Relaxed structures: Ag3AsS3

The amount of Si in Ag3AsS3 was varied, by putting it in place of one As atom in cells of 42 and 28 atoms. In each cell the atoms and the lattice relaxed.

Ag3AsS3 (R3c), relaxed in PBE (VASP):
{"group": "R3c", "cell": {"a": 10.742, "c": 9.573}, "sites": [["Ag", "18b", 0.0778, 0.3692, 0.3169], ["As", "6a", 0, 0, 0.3719], ["S", "18b", 0.1075, 0.2185, 0.9864]]}

Si substituting for As in Ag3AsS3 (R3c), 16.7% Si, relaxed in r2SCAN (VASP):
{"group": "P3", "cell": {"a": 10.906, "c": 8.882}, "sites": [["Ag", "3d", 0.0229, 0.6447, 0.5006], ["Ag", "3d", 0.0369, 0.4707, 0.0223], ["Ag", "3d", 0.041, 0.7249, 0.8421], ["Ag", "3d", 0.0489, 0.3112, 0.3648], ["Ag", "3d", 0.2844, 0.0178, 0.7835], ["Ag", "3d", 0.3833, 0.281, 0.1846], ["As", "1a", 0, 0, 0.1341], ["As", "1b", "1/3", "2/3", 0.2972], ["As", "1b", "1/3", "2/3", 0.78], ["As", "1c", "2/3", "1/3", 0.4695], ["As", "1c", "2/3", "1/3", 0.9442], ["S", "3d", 0.2153, 0.0986, 0.5364], ["S", "3d", 0.2158, 0.113, 0.0115], ["S", "3d", 0.217, 0.4563, 0.1717], ["S", "3d", 0.2179, 0.454, 0.6585], ["S", "3d", 0.552, 0.1209, 0.346], ["S", "3d", 0.5592, 0.4365, 0.8175], ["Si", "1a", 0, 0, 0.4657]]}

Si substituting for As in Ag3AsS3 (R3c), 16.7% Si, relaxed in PBE (VASP):
{"group": "P3", "cell": {"a": 11.017, "c": 9.056}, "sites": [["Ag", "3d", 0.0149, 0.2836, 0.2164], ["Ag", "3d", 0.1056, 0.7234, 0.818], ["Ag", "3d", 0.312, 0.0467, 0.6367], ["Ag", "3d", 0.3205, 0.2797, 0.1568], ["Ag", "3d", 0.3679, 0.3492, 0.4975], ["Ag", "3d", 0.4694, 0.0345, 0.9764], ["As", "1a", 0, 0, 0.8721], ["As", "1b", "1/3", "2/3", 0.0523], ["As", "1b", "1/3", "2/3", 0.5319], ["As", "1c", "2/3", "1/3", 0.2213], ["As", "1c", "2/3", "1/3", 0.7021], ["S", "3d", 0.0919, 0.214, 0.4637], ["S", "3d", 0.1006, 0.8844, 0.9938], ["S", "3d", 0.1198, 0.5592, 0.6526], ["S", "3d", 0.1228, 0.5606, 0.1789], ["S", "3d", 0.4524, 0.2206, 0.3404], ["S", "3d", 0.4571, 0.2112, 0.8269], ["Si", "1a", 0, 0, 0.5369]]}

Si substituting for As in Ag3AsS3 (R3c), 25% Si, spin-polarized, relaxed in r2SCAN (VASP):
{"group": "R3", "cell": {"a": 10.741, "c": 18.229}, "sites": [["Ag", "9b", 0.0305, 0.6272, 0.4879], ["Ag", "9b", 0.0345, 0.6231, 0.9894], ["Ag", "9b", 0.0393, 0.4215, 0.2433], ["Ag", "9b", 0.0398, 0.2886, 0.0788], ["As", "3a", 0, 0, 0.4331], ["As", "3a", 0, 0, 0.6831], ["As", "3a", 0, 0, 0.9333], ["S", "9b", 0.2138, 0.1161, 0.9943], ["S", "9b", 0.2143, 0.112, 0.4941], ["S", "9b", 0.2162, 0.4503, 0.409], ["S", "9b", 0.2168, 0.4496, 0.9077], ["Si", "3a", 0, 0, 0.2008]]}

Si substituting for As in Ag3AsS3 (R3c), 25% Si, spin-polarized, relaxed in PBE (VASP):
{"group": "R3", "cell": {"a": 10.748, "c": 19.166}, "sites": [["Ag", "9b", 0.0268, 0.6243, 0.4861], ["Ag", "9b", 0.0331, 0.6245, 0.9893], ["Ag", "9b", 0.0381, 0.4145, 0.2437], ["Ag", "9b", 0.0388, 0.292, 0.0784], ["As", "3a", 0, 0, 0.4363], ["As", "3a", 0, 0, 0.685], ["As", "3a", 0, 0, 0.9365], ["S", "9b", 0.2177, 0.1107, 0.994], ["S", "9b", 0.2177, 0.1092, 0.4941], ["S", "9b", 0.219, 0.1085, 0.2407], ["S", "9b", 0.2191, 0.1074, 0.7417], ["Si", "3a", 0, 0, 0.2017]]}
